Relaxed structures: HfIr2In

In HfIr2In, every Hf atom was replaced by Ti, Zr or Ta. Each began in the structure of HfIr2In, and the atoms and the lattice relaxed within its symmetry.

HfIr2In (I4/mmm), relaxed in LDA (VASP):
{"group": "I4/mmm", "cell": {"a": 4.253, "c": 7.206}, "sites": [["Hf", "2a", 0, 0, 0], ["In", "2b", 0, 0, 0.5], ["Ir", "4d", 0, 0.5, 0.25]]}

HfIr2In (I4/mmm), relaxed in OFR2 (VASP):
{"group": "I4/mmm", "cell": {"a": 4.289, "c": 7.223}, "sites": [["Hf", "2a", 0, 0, 0], ["In", "2b", 0, 0, 0.5], ["Ir", "4d", 0, 0.5, 0.25]]}

HfIr2In (I4/mmm), relaxed in r2SCAN+SOC (our DFT code):
{"group": "I4/mmm", "cell": {"a": 4.31, "c": 7.251}, "sites": [["Hf", "2a", 0, 0, 0], ["In", "2b", 0, 0, 0.5], ["Ir", "4d", 0, 0.5, 0.25]]}

HfIr2In (I4/mmm), relaxed in HSE06 (our DFT code):
{"group": "I4/mmm", "cell": {"a": 4.314, "c": 7.212}, "sites": [["Hf", "2a", 0, 0, 0], ["In", "2b", 0, 0, 0.5], ["Ir", "4d", 0, 0.5, 0.25]]}

HfIr2In (I4/mmm), relaxed in HISS (our DFT code):
{"group": "I4/mmm", "cell": {"a": 4.303, "c": 7.175}, "sites": [["Hf", "2a", 0, 0, 0], ["In", "2b", 0, 0, 0.5], ["Ir", "4d", 0, 0.5, 0.25]]}

HfIr2In (I4/mmm), relaxed in BLYP (SIESTA):
{"group": "I4/mmm", "cell": {"a": 4.422, "c": 7.382}, "sites": [["Hf", "2a", 0, 0, 0], ["In", "2b", 0, 0, 0.5], ["Ir", "4d", 0, 0.5, 0.25]]}

TiIr2In (I4/mmm), relaxed in LDA (VASP):
{"group": "I4/mmm", "cell": {"a": 4.133, "c": 7.122}, "sites": [["In", "2b", 0, 0, 0.5], ["Ir", "4d", 0, 0.5, 0.25], ["Ti", "2a", 0, 0, 0]]}

TiIr2In (I4/mmm), relaxed in r2SCAN+SOC (our DFT code):
{"group": "I4/mmm", "cell": {"a": 4.188, "c": 7.153}, "sites": [["In", "2b", 0, 0, 0.5], ["Ir", "4d", 0, 0.5, 0.25], ["Ti", "2a", 0, 0, 0]]}

TiIr2In (I4/mmm), relaxed in HISS (our DFT code):
{"group": "I4/mmm", "cell": {"a": 4.182, "c": 7.022}, "sites": [["In", "2b", 0, 0, 0.5], ["Ir", "4d", 0, 0.5, 0.25], ["Ti", "2a", 0, 0, 0]]}

TiIr2In (I4/mmm), relaxed in BLYP (SIESTA):
{"group": "I4/mmm", "cell": {"a": 4.298, "c": 7.289}, "sites": [["In", "2b", 0, 0, 0.5], ["Ir", "4d", 0, 0.5, 0.25], ["Ti", "2a", 0, 0, 0]]}

ZrIr2In (I4/mmm), relaxed in LDA (VASP):
{"group": "I4/mmm", "cell": {"a": 4.263, "c": 7.278}, "sites": [["In", "2b", 0, 0, 0.5], ["Ir", "4d", 0, 0.5, 0.25], ["Zr", "2a", 0, 0, 0]]}

ZrIr2In (I4/mmm), relaxed in r2SCAN+SOC (our DFT code):
{"group": "I4/mmm", "cell": {"a": 4.324, "c": 7.311}, "sites": [["In", "2b", 0, 0, 0.5], ["Ir", "4d", 0, 0.5, 0.25], ["Zr", "2a", 0, 0, 0]]}

ZrIr2In (I4/mmm), relaxed in HISS (our DFT code):
{"group": "I4/mmm", "cell": {"a": 4.313, "c": 7.21}, "sites": [["In", "2b", 0, 0, 0.5], ["Ir", "4d", 0, 0.5, 0.25], ["Zr", "2a", 0, 0, 0]]}

ZrIr2In (I4/mmm), relaxed in BLYP (SIESTA):
{"group": "I4/mmm", "cell": {"a": 4.433, "c": 7.436}, "sites": [["In", "2b", 0, 0, 0.5], ["Ir", "4d", 0, 0.5, 0.25], ["Zr", "2a", 0, 0, 0]]}

TaIr2In (I4/mmm), relaxed in PBEsol (our DFT code):
{"group": "I4/mmm", "cell": {"a": 4.117, "c": 7.544}, "sites": [["In", "2b", 0, 0, 0.5], ["Ir", "4d", 0, 0.5, 0.25], ["Ta", "2a", 0, 0, 0]]}

TaIr2In (I4/mmm), relaxed in LDA (VASP):
{"group": "I4/mmm", "cell": {"a": 4.096, "c": 7.521}, "sites": [["In", "2b", 0, 0, 0.5], ["Ir", "4d", 0, 0.5, 0.25], ["Ta", "2a", 0, 0, 0]]}

TaIr2In (I4/mmm), relaxed in OFR2 (VASP):
{"group": "I4/mmm", "cell": {"a": 4.129, "c": 7.533}, "sites": [["In", "2b", 0, 0, 0.5], ["Ir", "4d", 0, 0.5, 0.25], ["Ta", "2a", 0, 0, 0]]}

TaIr2In (I4/mmm), relaxed in r2SCAN+SOC (our DFT code):
{"group": "I4/mmm", "cell": {"a": 4.144, "c": 7.549}, "sites": [["In", "2b", 0, 0, 0.5], ["Ir", "4d", 0, 0.5, 0.25], ["Ta", "2a", 0, 0, 0]]}

TaIr2In (I4/mmm), relaxed in HSE06 (our DFT code):
{"group": "I4/mmm", "cell": {"a": 4.14, "c": 7.505}, "sites": [["In", "2b", 0, 0, 0.5], ["Ir", "4d", 0, 0.5, 0.25], ["Ta", "2a", 0, 0, 0]]}

TaIr2In (I4/mmm), relaxed in HISS (our DFT code):
{"group": "I4/mmm", "cell": {"a": 4.131, "c": 7.457}, "sites": [["In", "2b", 0, 0, 0.5], ["Ir", "4d", 0, 0.5, 0.25], ["Ta", "2a", 0, 0, 0]]}

TaIr2In (I4/mmm), relaxed in BLYP (SIESTA):
{"group": "I4/mmm", "cell": {"a": 4.249, "c": 7.681}, "sites": [["In", "2b", 0, 0, 0.5], ["Ir", "4d", 0, 0.5, 0.25], ["Ta", "2a", 0, 0, 0]]}

TiIr2In (I4/mmm), held on the lattice of HfIr2In, relaxed in r2SCAN (our DFT code):
{"group": "I4/mmm", "cell": {"a": 4.315, "c": 7.242}, "sites": [["In", "2b", 0, 0, 0.5], ["Ir", "4d", 0, 0.5, 0.25], ["Ti", "2a", 0, 0, 0]]}

TiIr2In (I4/mmm), held on the lattice of HfIr2In, relaxed in PBEsol (our DFT code):
{"group": "I4/mmm", "cell": {"a": 4.282, "c": 7.244}, "sites": [["In", "2b", 0, 0, 0.5], ["Ir", "4d", 0, 0.5, 0.25], ["Ti", "2a", 0, 0, 0]]}

TiIr2In (I4/mmm), held on the lattice of HfIr2In, relaxed in LDA (VASP):
{"group": "I4/mmm", "cell": {"a": 4.253, "c": 7.206}, "sites": [["In", "2b", 0, 0, 0.5], ["Ir", "4d", 0, 0.5, 0.25], ["Ti", "2a", 0, 0, 0]]}

TiIr2In (I4/mmm), held on the lattice of HfIr2In, relaxed in r2SCAN+SOC (our DFT code):
{"group": "I4/mmm", "cell": {"a": 4.31, "c": 7.251}, "sites": [["In", "2b", 0, 0, 0.5], ["Ir", "4d", 0, 0.5, 0.25], ["Ti", "2a", 0, 0, 0]]}

TiIr2In (I4/mmm), held on the lattice of HfIr2In, relaxed in HSE06 (our DFT code):
{"group": "I4/mmm", "cell": {"a": 4.314, "c": 7.212}, "sites": [["In", "2b", 0, 0, 0.5], ["Ir", "4d", 0, 0.5, 0.25], ["Ti", "2a", 0, 0, 0]]}

TiIr2In (I4/mmm), held on the lattice of HfIr2In, relaxed in HISS (our DFT code):
{"group": "I4/mmm", "cell": {"a": 4.302, "c": 7.177}, "sites": [["In", "2b", 0, 0, 0.5], ["Ir", "4d", 0, 0.5, 0.25], ["Ti", "2a", 0, 0, 0]]}

TiIr2In (I4/mmm), held on the lattice of HfIr2In, relaxed in BLYP (SIESTA):
{"group": "I4/mmm", "cell": {"a": 4.422, "c": 7.382}, "sites": [["In", "2b", 0, 0, 0.5], ["Ir", "4d", 0, 0.5, 0.25], ["Ti", "2a", 0, 0, 0]]}
